Relaxed structures: GaAlNAs

One point defect at a time was put into GaAlNAs: N vacancy; Ga-on-Al antisite; Al-on-Ga antisite. The perfect cell has 36 atoms. Its lattice was held, and the atoms relaxed.

A neutral N vacancy in GaAlNAs (P3m1), 36-atom cell, relaxed in r2SCAN:
{"group": "R3m", "cell": {"a": 10.75, "c": 17.839}, "sites": [["Al", "3a", 0, 0, 0.0379], ["Al", "3a", 0, 0, 0.3745], ["Al", "3a", 0, 0, 0.6597], ["Al", "18c", 0.0026, 0.3334, 0.039], ["As", "9b", 0.2059, 0.103, 0.76], ["As", "9b", 0.2213, 0.1107, 0.1008], ["As", "9b", 0.2214, 0.1107, 0.4395], ["Ga", "9b", 0.2141, 0.4283, 0.2439], ["Ga", "9b", 0.2168, 0.1084, 0.8997], ["Ga", "9b", 0.2217, 0.4435, 0.904], ["N", "3a", 0, 0, 0.2692], ["N", "3a", 0, 0, 0.9332], ["N", "18c", 0.011, 0.3342, 0.9342]]}

A neutral Ga-on-Al antisite in GaAlNAs (P3m1), 36-atom cell, relaxed in r2SCAN:
{"group": "R3m", "cell": {"a": 10.75, "c": 17.839}, "sites": [["Al", "3a", 0, 0, 0.0379], ["Al", "3a", 0, 0, 0.3713], ["Al", "18c", 0.0003, 0.3328, 0.0378], ["As", "9b", 0.2207, 0.4415, 0.433], ["As", "9b", 0.2221, 0.1111, 0.4329], ["As", "9b", 0.2222, 0.1111, 0.0995], ["Ga", "3a", 0, 0, 0.7086], ["Ga", "9b", 0.221, 0.1105, 0.569], ["Ga", "9b", 0.2221, 0.4442, 0.5689], ["Ga", "9b", 0.2222, 0.1111, 0.2355], ["N", "3a", 0, 0, 0.2662], ["N", "3a", 0, 0, 0.5988], ["N", "3a", 0, 0, 0.9327], ["N", "18c", 0, 0.3335, 0.2662]]}

A neutral Ga-on-Al antisite in GaAlNAs (P3m1), 36-atom cell, relaxed in PBEsol:
{"group": "R3m", "cell": {"a": 10.682, "c": 17.967}, "sites": [["Al", "3a", 0, 0, 0.0369], ["Al", "3a", 0, 0, 0.3704], ["Al", "18c", 0.0006, 0.3327, 0.037], ["As", "9b", 0.2205, 0.441, 0.4336], ["As", "9b", 0.222, 0.111, 0.4339], ["As", "9b", 0.2222, 0.1111, 0.1003], ["Ga", "3a", 0, 0, 0.708], ["Ga", "9b", 0.221, 0.1105, 0.5698], ["Ga", "9b", 0.2221, 0.4443, 0.5693], ["Ga", "9b", 0.2222, 0.1111, 0.236], ["N", "3a", 0, 0, 0.2656], ["N", "3a", 0, 0, 0.5987], ["N", "3a", 0, 0, 0.9321], ["N", "18c", 0.0002, 0.3334, 0.599]]}

A neutral Al-on-Ga antisite in GaAlNAs (P3m1), 36-atom cell, relaxed in r2SCAN:
{"group": "R3m", "cell": {"a": 10.75, "c": 17.839}, "sites": [["Al", "3a", 0, 0, 0.7947], ["Al", "9b", 0.11, 0.2199, 0.5937], ["Al", "9b", 0.1106, 0.5553, 0.9269], ["Al", "9b", 0.1106, 0.2212, 0.9268], ["As", "3a", 0, 0, 0.3212], ["As", "3a", 0, 0, 0.6572], ["As", "3a", 0, 0, 0.9893], ["As", "18c", 0.0006, 0.3335, 0.6547], ["Ga", "3a", 0, 0, 0.125], ["Ga", "3a", 0, 0, 0.4571], ["Ga", "18c", 0.0017, 0.3335, 0.4576], ["N", "9b", 0.1068, 0.2135, 0.8216], ["N", "9b", 0.1105, 0.5553, 0.8218], ["N", "9b", 0.1108, 0.2217, 0.4884]]}

A neutral Al-on-Ga antisite in GaAlNAs (P3m1), 36-atom cell, relaxed in PBEsol:
{"group": "R3m", "cell": {"a": 10.682, "c": 17.967}, "sites": [["Al", "3a", 0, 0, 0.7953], ["Al", "9b", 0.1099, 0.2199, 0.5929], ["Al", "9b", 0.1106, 0.5553, 0.926], ["Al", "9b", 0.1108, 0.2216, 0.926], ["As", "3a", 0, 0, 0.322], ["As", "3a", 0, 0, 0.6582], ["As", "3a", 0, 0, 0.9898], ["As", "18c", 0.0005, 0.3334, 0.6556], ["Ga", "3a", 0, 0, 0.1255], ["Ga", "3a", 0, 0, 0.4575], ["Ga", "18c", 0.0015, 0.3336, 0.4582], ["N", "9b", 0.1072, 0.2143, 0.8211], ["N", "9b", 0.1105, 0.5553, 0.8212], ["N", "9b", 0.1108, 0.2217, 0.4879]]}
